Relaxed structures: Sc5TeSe5

In Sc5TeSe5, one Se atom in 15 (site 3 of 3) was replaced by Cl or Br. All runs used one cell of 33 atoms, in which the atoms and the lattice relaxed.

Sc5TeSe5 (P-1), relaxed in r2SCAN:
{"group": "P-1", "cell": {"a": 5.546, "b": 6.73, "c": 7.803, "alpha": 73.58, "beta": 89.99, "gamma": 65.68}, "sites": [["Sc", "1a", 0, 0, 0], ["Sc", "2i", 0.3289, 0.3421, 0.6473], ["Sc", "2i", 0.3326, 0.3351, 0.185], ["Se", "1f", 0.5, 0, 0.5], ["Se", "2i", 0.161, 0.678, 0.3338], ["Se", "2i", 0.1724, 0.655, 0.8407], ["Te", "1d", 0.5, 0, 0]]}

Sc5TeSe5 (P-1), relaxed in PBEsol:
{"group": "P-1", "cell": {"a": 5.478, "b": 6.629, "c": 7.69, "alpha": 73.69, "beta": 89.99, "gamma": 65.62}, "sites": [["Sc", "1a", 0, 0, 0], ["Sc", "2i", 0.3281, 0.3437, 0.6476], ["Sc", "2i", 0.33, 0.3402, 0.1846], ["Se", "1f", 0.5, 0, 0.5], ["Se", "2i", 0.1572, 0.6857, 0.3363], ["Se", "2i", 0.1708, 0.6582, 0.8377], ["Te", "1d", 0.5, 0, 0]]}

Sc5TeSe5 (P-1), relaxed in HSE06:
{"group": "P-1", "cell": {"a": 5.524, "b": 6.701, "c": 7.774, "alpha": 73.59, "beta": 89.99, "gamma": 65.68}, "sites": [["Sc", "1a", 0, 0, 0], ["Sc", "2i", 0.3287, 0.3423, 0.6471], ["Sc", "2i", 0.3327, 0.335, 0.1846], ["Se", "1f", 0.5, 0, 0.5], ["Se", "2i", 0.1603, 0.6797, 0.3337], ["Se", "2i", 0.1723, 0.6551, 0.8404], ["Te", "1d", 0.5, 0, 0]]}

Sc5TeSe5 (P-1), relaxed in HSE12s:
{"group": "P-1", "cell": {"a": 5.523, "b": 6.7, "c": 7.774, "alpha": 73.58, "beta": 89.99, "gamma": 65.68}, "sites": [["Sc", "1a", 0, 0, 0], ["Sc", "2i", 0.3288, 0.3421, 0.6472], ["Sc", "2i", 0.3328, 0.3348, 0.1847], ["Se", "1f", 0.5, 0, 0.5], ["Se", "2i", 0.1607, 0.6789, 0.3336], ["Se", "2i", 0.1726, 0.6546, 0.8409], ["Te", "1d", 0.5, 0, 0]]}

Cl substituting for Se (site 3 of 3) in Sc5TeSe5 (P-1), 1 in 15, relaxed in r2SCAN:
33
Lattice="3.7115 -2.7735 7.4068 -2.4398 5.5465 7.4249 -6.1508 -8.3196 0.0184" pbc="T T T"
Sc -2.49 -2.774 1.364
Se -4.975 -8.321 2.491
Sc -4.93 -5.537 2.618
Se -1.212 -2.753 3.717
Se -1.213 2.755 3.748
Sc -3.538 -8.315 4.711
Sc -3.682 -2.765 4.805
Se -3.63 -5.558 4.958
Se -3.601 0 4.969
Sc 0.077 -2.943 6.023
Sc -6.076 -5.393 6.058
Se 0.056 -5.585 6.219
Se -6.083 -2.741 6.239
Cl 0.128 0.009 6.299
Te -2.482 -8.32 7.399
Sc -2.455 -5.529 7.426
Te -2.405 -2.745 7.41
Te -2.415 2.752 7.414
Sc -2.435 5.53 7.44
Sc -2.691 0.006 7.497
Se -4.953 -5.562 8.603
Se 1.196 -2.76 8.565
Se -5.02 0.001 8.669
Sc -4.931 -2.779 8.794
Sc 1.245 0.003 8.883
Se -1.258 -5.541 9.882
Se -1.255 -0.004 9.86
Sc -1.193 2.78 10.027
Sc -1.176 -2.792 10.05
Se -3.61 -2.778 11.106
Sc 0.021 -0.008 12.228
Se 0.086 2.788 12.366
Sc -2.384 -2.775 13.475

Cl substituting for Se (site 3 of 3) in Sc5TeSe5 (P-1), 1 in 15, relaxed in PBEsol:
33
Lattice="3.6608 -2.741 7.3079 -2.3902 5.4796 7.3169 -6.0499 -8.2198 0.0105" pbc="T T T"
Sc -2.48 -2.74 1.334
Se -4.945 -8.221 2.465
Sc -4.834 -5.473 2.573
Se -1.189 -2.725 3.66
Se -1.19 2.726 3.697
Sc -3.512 -8.216 4.652
Sc -3.627 -2.734 4.737
Se -3.505 -5.489 4.86
Se -3.483 0 4.871
Sc 0.118 -2.896 5.937
Sc -5.931 -5.336 5.969
Se 0.046 -5.518 6.108
Se -5.99 -2.707 6.117
Cl 0.124 0.005 6.213
Te -2.432 -8.221 7.295
Sc -2.405 -5.466 7.316
Te -2.353 -2.716 7.303
Te -2.361 2.721 7.306
Sc -2.387 5.466 7.324
Sc -2.608 0.004 7.372
Se -4.847 -5.493 8.5
Se 1.199 -2.729 8.468
Se -4.903 0 8.56
Sc -4.871 -2.745 8.653
Sc 1.203 0.003 8.76
Se -1.281 -0.006 9.743
Se -1.276 -5.476 9.759
Sc -1.137 -2.755 9.904
Sc -1.148 2.742 9.887
Se -3.548 -2.746 10.951
Sc 0.017 -0.007 12.063
Se 0.162 2.751 12.17
Sc -2.293 -2.742 13.294

Cl substituting for Se (site 3 of 3) in Sc5TeSe5 (P-1), 1 in 15, relaxed in HSE06:
33
Lattice="3.6979 -2.7633 7.377 -2.4314 5.5276 7.3959 -6.1311 -8.2923 0.0185" pbc="T T T"
Sc -2.478 -2.776 1.334
Se -4.97 -8.293 2.485
Sc -4.924 -5.51 2.614
Se -1.208 -2.746 3.703
Se -1.209 2.75 3.739
Sc -3.512 -8.277 4.681
Sc -3.689 -2.753 4.792
Se -3.609 -5.532 4.939
Se -3.575 -0.001 4.949
Sc -6.059 -5.389 6.038
Sc 0.08 -2.953 6.008
Se 0.048 -5.575 6.183
Se -6.066 -2.737 6.212
Cl 0.151 0.025 6.277
Te -2.482 -8.293 7.366
Sc -2.454 -5.501 7.39
Te -2.389 -2.724 7.379
Te -2.404 2.741 7.386
Sc -2.418 5.502 7.424
Sc -2.719 0.014 7.469
Se 1.189 -2.752 8.53
Se -4.929 -5.542 8.581
Se -5.025 -0.001 8.643
Sc -4.908 -2.767 8.761
Sc 1.242 0.008 8.859
Se -1.258 -5.522 9.838
Se -1.259 -0.005 9.816
Sc -1.177 -2.797 10.026
Sc -1.175 2.778 9.972
Se -3.592 -2.769 11.056
Sc 0.028 -0.01 12.183
Se 0.086 2.783 12.318
Sc -2.384 -2.769 13.411

Cl substituting for Se (site 3 of 3) in Sc5TeSe5 (P-1), 1 in 15, relaxed in HSE12s:
33
Lattice="3.6973 -2.7626 7.3751 -2.4326 5.5253 7.3944 -6.131 -8.2887 0.0195" pbc="T T T"
Sc -2.477 -2.774 1.339
Se -4.965 -8.29 2.483
Sc -4.926 -5.51 2.613
Se -1.209 -2.744 3.702
Se -1.21 2.747 3.738
Sc -3.515 -8.276 4.683
Sc -3.684 -2.753 4.791
Se -3.616 -5.532 4.94
Se -3.582 -0.001 4.952
Sc -6.061 -5.385 6.038
Sc 0.076 -2.946 6.005
Se 0.052 -5.571 6.188
Se -6.064 -2.734 6.215
Cl 0.155 0.021 6.275
Te -2.481 -8.29 7.365
Sc -2.45 -5.499 7.391
Te -2.392 -2.724 7.378
Te -2.406 2.739 7.382
Sc -2.419 5.501 7.419
Sc -2.717 0.012 7.475
Se 1.187 -2.751 8.525
Se -4.934 -5.541 8.574
Se -5.029 -0.001 8.64
Sc -4.909 -2.765 8.759
Sc 1.242 0.006 8.851
Se -1.255 -5.52 9.836
Se -1.255 -0.005 9.812
Sc -1.178 -2.792 10.02
Sc -1.182 2.775 9.974
Se -3.593 -2.769 11.054
Sc 0.025 -0.009 12.177
Se 0.081 2.781 12.316
Sc -2.386 -2.767 13.411

Br substituting for Se (site 3 of 3) in Sc5TeSe5 (P-1), 1 in 15, relaxed in r2SCAN:
33
Lattice="3.7134 -2.78 7.4129 -2.4492 5.5603 7.4354 -6.1626 -8.3403 0.0223" pbc="T T T"
Sc -2.495 -2.785 1.37
Se -4.977 -8.342 2.493
Sc -4.945 -5.545 2.623
Se -1.215 -2.775 3.72
Se -1.212 2.777 3.768
Sc -3.516 -8.335 4.699
Sc -3.689 -2.77 4.812
Se -3.644 -5.566 4.968
Se -3.62 0 4.982
Sc 0.072 -2.992 6.028
Sc -6.088 -5.359 6.075
Se 0.053 -5.616 6.231
Br 0.062 0.002 6.238
Se -6.096 -2.728 6.253
Te -2.502 -8.341 7.408
Sc -2.465 -5.544 7.438
Te -2.414 -2.753 7.419
Te -2.425 2.761 7.428
Sc -2.723 0.007 7.517
Sc -2.443 5.544 7.452
Se -4.966 -5.572 8.619
Se 1.197 -2.771 8.574
Se -5.046 0.001 8.691
Sc -4.94 -2.783 8.809
Sc 1.252 0.003 8.923
Se -1.262 -5.553 9.894
Se -1.258 -0.006 9.875
Sc -1.2 2.784 10.04
Sc -1.175 -2.8 10.058
Se -3.605 -2.783 11.115
Sc 0.014 -0.009 12.246
Se 0.075 2.791 12.382
Sc -2.403 -2.78 13.497

Br substituting for Se (site 3 of 3) in Sc5TeSe5 (P-1), 1 in 15, relaxed in PBEsol:
33
Lattice="3.6627 -2.7468 7.3116 -2.4026 5.4929 7.3268 -6.0639 -8.2387 0.0155" pbc="T T T"
Sc -2.484 -2.75 1.338
Se -4.945 -8.24 2.466
Sc -4.857 -5.48 2.581
Se -1.193 -2.74 3.663
Se -1.192 2.742 3.72
Sc -3.484 -8.234 4.636
Sc -3.636 -2.738 4.744
Se -3.523 -5.497 4.87
Se -3.508 0.001 4.887
Sc 0.115 -2.948 5.939
Sc -5.944 -5.3 5.989
Se 0.039 -5.55 6.116
Se -6.008 -2.692 6.128
Br 0.059 0.001 6.153
Te -2.456 -8.24 7.302
Sc -2.418 -5.477 7.327
Te -2.36 -2.72 7.309
Te -2.371 2.727 7.319
Sc -2.395 5.478 7.334
Sc -2.659 0.005 7.398
Se -4.862 -5.503 8.517
Se 1.201 -2.739 8.472
Se -4.941 0.001 8.588
Sc -4.883 -2.749 8.662
Sc 1.209 0.004 8.798
Se -1.281 -5.486 9.768
Se -1.285 -0.007 9.755
Sc -1.135 -2.762 9.91
Sc -1.158 2.747 9.898
Se -3.543 -2.75 10.955
Sc 0.005 -0.008 12.081
Se 0.148 2.755 12.184
Sc -2.318 -2.747 13.316

Br substituting for Se (site 3 of 3) in Sc5TeSe5 (P-1), 1 in 15, relaxed in HSE06:
33
Lattice="3.698 -2.7702 7.3839 -2.4385 5.5417 7.4064 -6.1397 -8.3143 0.0223" pbc="T T T"
Sc -2.481 -2.788 1.339
Se -4.971 -8.314 2.487
Sc -4.937 -5.518 2.616
Se -1.21 -2.768 3.707
Se -7.344 -5.544 3.783
Sc -3.488 -8.298 4.667
Sc -3.694 -2.758 4.799
Se -3.621 -5.542 4.947
Se -3.591 -0.001 4.963
Sc 0.075 -2.995 6.018
Sc -6.068 -5.352 6.056
Se 0.046 -5.604 6.195
Se -6.074 -2.722 6.227
Br 0.073 0.003 6.227
Te -2.507 -8.316 7.373
Sc -2.459 -5.518 7.4
Te -2.4 -2.735 7.388
Te -2.412 2.749 7.4
Sc -2.42 5.516 7.436
Sc -2.734 0.014 7.485
Se 1.191 -2.766 8.54
Se -4.94 -5.555 8.596
Se -5.042 -0.001 8.66
Sc -4.916 -2.773 8.78
Sc 1.245 0.006 8.905
Se -1.262 -5.536 9.849
Se -1.264 -0.006 9.835
Sc -1.174 -2.806 10.032
Sc -1.18 2.782 9.984
Se -3.582 -2.776 11.065
Sc 0.025 -0.009 12.2
Se 0.075 2.786 12.334
Sc -2.402 -2.773 13.434

Br substituting for Se (site 3 of 3) in Sc5TeSe5 (P-1), 1 in 15, relaxed in HSE12s:
33
Lattice="3.6971 -2.7695 7.3824 -2.4395 5.5397 7.4054 -6.139 -8.311 0.0231" pbc="T T T"
Sc -2.48 -2.786 1.345
Se -4.965 -8.312 2.485
Sc -4.938 -5.519 2.615
Se -1.211 -2.765 3.706
Se -1.205 2.768 3.76
Sc -3.49 -8.297 4.668
Sc -3.689 -2.758 4.797
Se -3.627 -5.542 4.949
Se -3.598 -0.001 4.966
Sc 0.071 -2.989 6.014
Sc -6.069 -5.348 6.056
Se 0.05 -5.602 6.2
Se -6.071 -2.719 6.23
Br 0.072 0.003 6.225
Te -2.506 -8.313 7.372
Sc -2.455 -5.517 7.402
Te -2.402 -2.736 7.388
Te -2.414 2.748 7.398
Sc -2.421 5.516 7.431
Sc -2.729 0.012 7.491
Se 1.189 -2.764 8.536
Se -4.944 -5.553 8.589
Se -5.044 -0.001 8.658
Sc -4.916 -2.771 8.778
Sc 1.245 0.004 8.898
Se -1.259 -5.534 9.849
Se -1.261 -0.006 9.833
Sc -1.174 -2.802 10.026
Sc -1.187 2.78 9.986
Se -3.583 -2.775 11.064
Sc 0.023 -0.009 12.195
Se 0.07 2.784 12.333
Sc -2.404 -2.771 13.435
